Relaxed structures: Ir6SnGe

The Sn and Ge atoms of Ir6SnGe were arranged in different patterns on the sites that they share. All patterns used one cell of 16 atoms with 4 of these sites, and the atoms and the lattice relaxed.

Ir6SnGe (P42/mcm), relaxed in PBEsol (GPAW):
{"group": "P4_2/mcm", "cell": {"a": 5.331, "c": 8.333}, "sites": [["Ge", "2d", 0.5, 0.5, 0.25], ["Ir", "4e", 0, 0.5, 0.25], ["Ir", "4i", 0.3108, 0.3108, 0], ["Ir", "4j", 0.2005, 0.2005, 0.5], ["Sn", "2b", 0, 0, 0.25]]}

Ir6SnGe (P4/nbm), relaxed in PBEsol (GPAW):
{"group": "P4/nbm", "origin": 2, "cell": {"a": 5.319, "c": 8.365}, "sites": [["Ge", "2c", 0.25, 0.75, 0], ["Ir", "2a", 0.25, 0.25, 0], ["Ir", "2b", 0.25, 0.25, 0.5], ["Ir", "8m", 0.0569, 0.5569, 0.7615], ["Sn", "2d", 0.25, 0.75, 0.5]]}
